Relaxed structures: HgZnS2

Films of HgZnS2 with (010) faces were cut to different thicknesses. Each has the bulk's composition, and bare surfaces. Indices refer to the conventional cell of the ordered crystal (Cm). The in-plane lattice was held at the bulk's, and all atoms relaxed.

The (010) surface of HgZnS2 (Cm), 3.9 Å film, relaxed in HSE06:
16
Lattice="6.9752 -0.0097 0 -2.198 13.0818 0 0 0 14.9687" pbc="T T F"
S -1.215 8.887 6.231
S 3.232 12.208 6.216
S 3.144 2.201 6.467
S 1.087 5.431 6.475
Hg 3.633 9.875 7.002
Zn 3.549 0.047 7.114
Hg -0.989 6.6 7.185
Zn 1.315 3.31 7.28
Zn 0.216 9.851 7.689
Hg 0.11 0.059 7.783
Zn 2.45 6.587 7.855
Hg 4.732 3.334 7.967
S 2.045 8.742 8.502
S -0.012 11.972 8.494
S -0.116 2.346 8.738
S 4.331 5.667 8.753

The (010) surface of HgZnS2 (Cm), 3.9 Å film, relaxed in PBEsol:
16
Lattice="6.913 0.0001 0 -2.1603 12.9439 0 0 0 14.9687" pbc="T T F"
S -1.188 8.796 6.231
S 3.208 12.097 6.198
S 3.114 2.179 6.452
S 1.097 5.369 6.47
Hg 3.609 9.786 7.02
Zn 3.514 0.053 7.125
Hg -0.965 6.524 7.21
Zn 1.312 3.273 7.292
Zn 0.232 9.745 7.677
Hg 0.115 0.052 7.759
Zn 2.434 6.525 7.844
Hg 4.689 3.314 7.949
S 2.034 8.651 8.517
S 0.017 11.841 8.499
S -0.108 2.324 8.738
S 4.288 5.626 8.77

The (010) surface of HgZnS2 (Cm), 3.9 Å film, relaxed in r2SCAN:
16
Lattice="6.9791 0.0058 0 -2.1702 13.0327 0 0 0 14.9687" pbc="T T F"
S -1.181 8.864 6.237
S 3.239 12.181 6.2
S 3.137 2.193 6.457
S 1.113 5.412 6.481
Hg 3.659 9.847 7.023
Zn 3.547 0.057 7.117
Hg -0.973 6.567 7.217
Zn 1.331 3.304 7.287
Zn 0.246 9.82 7.682
Hg 0.112 0.051 7.752
Hg 4.744 3.331 7.946
Zn 2.462 6.573 7.852
S 2.052 8.709 8.511
S 0.028 11.929 8.487
S -0.096 2.348 8.732
S 4.324 5.665 8.769

The (010) surface of HgZnS2 (Cm), 5.9 Å film, relaxed in HSE06:
24
Lattice="6.9752 -0.0097 0 -2.198 13.0818 0 0 0 16.9373" pbc="T T F"
S 3.246 2.224 6.314
S 3.273 12.266 6.279
S 1.333 5.509 6.433
S -1.094 9.057 6.409
Hg -0.79 6.652 6.778
Hg 3.602 9.885 6.81
Zn 3.454 0.04 6.881
Zn 1.332 3.286 6.892
S -0.109 2.427 8.469
Hg 4.339 3.117 8.469
S 4.507 5.654 8.469
Zn 2.257 6.313 8.469
S 2.071 8.71 8.469
Zn -0.11 9.678 8.469
S -0.057 12.076 8.469
Hg 4.433 12.938 8.469
Zn 1.332 3.286 10.045
Zn 3.454 0.04 10.057
Hg 3.602 9.885 10.128
Hg -0.79 6.652 10.159
S 1.333 5.509 10.505
S -1.094 9.057 10.528
S 3.246 2.224 10.623
S 3.273 12.266 10.658

The (010) surface of HgZnS2 (Cm), 5.9 Å film, relaxed in PBEsol:
24
Lattice="6.913 0.0001 0 -2.1603 12.9439 0 0 0 16.9373" pbc="T T F"
S 3.218 2.199 6.309
S 3.251 12.158 6.275
S 1.357 5.449 6.442
S -1.055 8.98 6.418
Hg -0.756 6.589 6.829
Zn 3.425 0.049 6.93
Zn 1.341 3.256 6.946
Hg 3.585 9.795 6.858
S -0.118 2.402 8.469
Hg 4.276 3.074 8.469
S 4.463 5.599 8.469
Zn 2.233 6.239 8.469
S 2.043 8.605 8.469
Zn -0.107 9.571 8.469
S -0.053 11.941 8.469
Hg 4.387 12.797 8.469
Zn 3.425 0.049 10.008
Zn 1.341 3.256 9.992
Hg -0.756 6.589 10.109
Hg 3.585 9.795 10.079
S 1.357 5.449 10.496
S -1.055 8.98 10.519
S 3.218 2.199 10.628
S 3.251 12.158 10.662

The (010) surface of HgZnS2 (Cm), 5.9 Å film, relaxed in r2SCAN:
24
Lattice="6.9791 0.0058 0 -2.1702 13.0327 0 0 0 16.9373" pbc="T T F"
S 3.238 2.209 6.306
S 3.281 12.241 6.267
S 1.376 5.478 6.442
S -1.064 9.047 6.418
Hg -0.74 6.641 6.798
Hg 3.617 9.858 6.837
Zn 3.454 0.049 6.907
Zn 1.352 3.272 6.924
S -0.104 2.429 8.469
Hg 4.324 3.118 8.469
S 4.52 5.656 8.469
Zn 2.278 6.283 8.469
S 2.063 8.662 8.469
Zn -0.094 9.651 8.469
S -0.029 12.032 8.469
Hg 4.439 12.896 8.469
Zn 3.454 0.049 10.03
Zn 1.352 3.272 10.013
Hg -0.74 6.641 10.139
Hg 3.617 9.858 10.1
S 1.376 5.478 10.496
S -1.064 9.047 10.519
S 3.238 2.209 10.631
S 3.281 12.241 10.67

The (010) surface of HgZnS2 (Cm), 7.9 Å film, relaxed in HSE06:
32
Lattice="6.9752 -0.0097 0 -2.198 13.0818 0 0 0 18.906" pbc="T T F"
S 3.305 12.234 6.221
S 3.18 2.182 6.265
S 1.261 5.513 6.402
S -1.095 9.078 6.359
Hg -0.841 6.691 6.894
Zn 3.56 0.048 6.984
Zn 1.351 3.328 7.015
Hg 3.62 9.865 6.959
Hg 4.499 3.203 8.106
Hg 4.682 12.979 8.157
Zn 2.236 6.396 8.32
Zn -0.033 9.715 8.32
S 4.467 5.685 8.51
S 2.101 8.743 8.541
S -0.07 2.445 8.567
S 0.066 12.085 8.555
S -1.169 8.986 10.339
S 3.2 2.202 10.365
S 1.165 5.544 10.351
S 3.368 12.225 10.396
Zn 1.066 3.174 10.586
Zn 1.137 12.936 10.586
Hg 5.781 6.438 10.749
Hg 3.4 9.744 10.8
Hg 4.719 3.324 11.947
Zn 2.461 6.589 11.922
Zn 0.252 9.869 11.891
Hg 0.258 0.15 12.012
S 0.004 2.537 12.547
S 0.162 12.054 12.504
S 2.081 8.723 12.641
S 4.404 5.693 12.685

The (010) surface of HgZnS2 (Cm), 7.9 Å film, relaxed in PBEsol:
32
Lattice="6.913 0.0001 0 -2.1603 12.9439 0 0 0 18.906" pbc="T T F"
S 3.287 12.13 6.232
S 3.148 2.159 6.272
S 1.279 5.456 6.424
S -1.057 8.996 6.386
Zn 3.533 0.064 7.033
Hg -0.81 6.622 6.961
Hg 3.61 9.791 7.014
Zn 1.362 3.299 7.068
Hg 4.438 3.151 8.146
Hg 4.649 12.845 8.184
Zn 2.212 6.322 8.339
Zn -0.025 9.612 8.341
S 4.42 5.63 8.529
S -0.067 2.425 8.585
S 2.086 8.645 8.559
S 0.087 11.953 8.572
S 3.166 2.173 10.347
S 1.168 5.481 10.334
S -1.147 8.897 10.321
S 3.34 12.102 10.377
Zn 1.055 3.14 10.565
Zn 1.132 12.794 10.567
Hg 5.729 6.373 10.722
Hg 3.358 9.623 10.76
Zn 0.281 9.771 11.838
Hg 0.271 0.15 11.945
Hg 4.691 3.319 11.892
Zn 2.453 6.536 11.873
S 0.023 2.524 12.52
S 0.199 11.928 12.482
S 2.068 8.631 12.634
S 4.367 5.658 12.674

The (010) surface of HgZnS2 (Cm), 7.9 Å film, relaxed in r2SCAN:
32
Lattice="6.9791 0.0058 0 -2.1702 13.0327 0 0 0 18.906" pbc="T T F"
S 3.314 12.197 6.212
S 3.157 2.16 6.26
S 1.294 5.488 6.423
S -1.066 9.071 6.378
Hg -0.807 6.678 6.942
Zn 3.57 0.056 7.013
Hg 3.639 9.831 7.02
Zn 1.368 3.321 7.053
Hg 4.503 3.216 8.063
Hg 4.73 12.941 8.12
Zn 2.251 6.375 8.33
Zn -0.013 9.683 8.333
S 4.471 5.687 8.533
S -0.067 2.447 8.575
S 2.099 8.702 8.571
S 0.107 12.037 8.563
S 3.184 2.186 10.335
S 1.192 5.521 10.343
S -1.152 8.963 10.331
S 3.386 12.203 10.373
Zn 1.073 3.167 10.573
Zn 1.166 12.891 10.576
Hg 5.815 6.425 10.786
Hg 3.418 9.733 10.843
Hg 4.724 3.314 11.886
Zn 2.485 6.572 11.893
Zn 0.283 9.837 11.853
Hg 0.279 0.162 11.964
S 0.019 2.554 12.528
S 0.209 12.005 12.483
S 2.072 8.676 12.646
S 4.399 5.681 12.694

The (010) surface of HgZnS2 (Cm), 9.8 Å film, relaxed in HSE06:
40
Lattice="6.9752 -0.0097 0 -2.198 13.0818 0 0 0 20.8747" pbc="T T F"
S 3.312 12.283 6.22
S 3.234 2.213 6.263
S 1.343 5.521 6.425
S -1.065 9.122 6.4
Hg -0.733 6.737 6.786
Zn 3.534 0.065 6.939
Hg 3.627 9.921 6.862
Zn 1.376 3.315 6.961
Hg 4.449 3.152 8.264
Hg 4.592 12.983 8.279
S 4.517 5.687 8.378
Zn 2.273 6.357 8.409
S 2.094 8.729 8.423
Zn -0.06 9.73 8.426
S -0.055 2.46 8.512
S 0.03 12.104 8.504
S 3.272 2.247 10.437
Zn 1.11 3.172 10.437
S 1.271 5.55 10.437
Hg 5.836 6.4 10.437
S -1.114 9.012 10.437
Hg 3.387 9.676 10.437
S 3.327 12.226 10.437
Zn 1.089 12.975 10.437
S -0.055 2.46 12.362
Zn -0.06 9.73 12.449
S 0.03 12.104 12.37
S 4.517 5.687 12.497
Zn 2.273 6.357 12.466
S 2.094 8.729 12.451
Hg 4.449 3.152 12.61
Hg 4.592 12.983 12.596
Zn 3.534 0.065 13.936
Zn 1.376 3.315 13.913
Hg 3.627 9.921 14.013
Hg -0.733 6.737 14.089
S 1.343 5.521 14.45
S -1.065 9.122 14.475
S 3.234 2.213 14.612
S 3.312 12.283 14.655

The (010) surface of HgZnS2 (Cm), 9.8 Å film, relaxed in PBEsol:
40
Lattice="6.913 0.0001 0 -2.1603 12.9439 0 0 0 20.8747" pbc="T T F"
S 3.291 12.173 6.242
S 3.202 2.188 6.281
S -1.028 9.044 6.438
S 1.362 5.462 6.459
Hg -0.703 6.671 6.87
Hg 3.614 9.835 6.943
Zn 3.511 0.078 7.006
Zn 1.389 3.287 7.034
Hg 4.395 3.114 8.287
Hg 4.562 12.851 8.3
S 4.474 5.634 8.404
Zn 2.253 6.287 8.433
Zn -0.048 9.629 8.449
S -0.056 2.44 8.54
S 2.07 8.627 8.451
S 0.046 11.973 8.532
S 3.231 2.216 10.437
Zn 1.096 3.14 10.437
S 1.283 5.485 10.437
Hg 5.806 6.347 10.437
S -1.082 8.927 10.437
Hg 3.371 9.576 10.437
S 3.302 12.11 10.437
Zn 1.087 12.835 10.437
S -0.056 2.44 12.334
S 0.046 11.973 12.342
Zn 2.253 6.287 12.441
S 2.07 8.627 12.423
Zn -0.048 9.629 12.426
S 4.474 5.634 12.471
Hg 4.395 3.114 12.587
Hg 4.562 12.851 12.575
Zn 1.389 3.287 13.84
Zn 3.511 0.078 13.868
Hg 3.614 9.835 13.932
Hg -0.703 6.671 14.005
S 1.362 5.462 14.416
S -1.028 9.044 14.437
S 3.202 2.188 14.594
S 3.291 12.173 14.633

The (010) surface of HgZnS2 (Cm), 9.8 Å film, relaxed in r2SCAN:
40
Lattice="6.9791 0.0058 0 -2.1702 13.0327 0 0 0 20.8747" pbc="T T F"
S 3.321 12.253 6.22
S 3.218 2.194 6.267
S 1.386 5.483 6.448
S -1.049 9.131 6.426
Hg -0.659 6.753 6.8
Hg 3.62 9.893 6.922
Zn 3.542 0.074 6.976
Zn 1.392 3.296 7.007
Hg 4.441 3.164 8.259
Hg 4.623 12.945 8.275
S 4.536 5.699 8.368
Zn 2.298 6.322 8.426
S 2.077 8.677 8.444
Zn -0.049 9.705 8.446
S -0.05 2.463 8.531
S 0.068 12.061 8.521
S 3.268 2.236 10.437
Zn 1.122 3.154 10.437
S 1.312 5.516 10.437
Hg 5.87 6.359 10.437
S -1.088 8.983 10.437
Hg 3.414 9.644 10.437
S 3.341 12.198 10.437
Zn 1.117 12.933 10.437
S -0.05 2.463 12.344
Zn 2.298 6.322 12.449
S 2.077 8.677 12.431
Zn -0.049 9.705 12.428
S 0.068 12.061 12.354
S 4.536 5.699 12.506
Hg 4.441 3.164 12.616
Hg 4.623 12.945 12.6
Zn 3.542 0.074 13.899
Zn 1.392 3.296 13.867
Hg 3.62 9.893 13.953
Hg -0.659 6.753 14.075
S 1.386 5.483 14.426
S -1.049 9.131 14.449
S 3.218 2.194 14.608
S 3.321 12.253 14.654
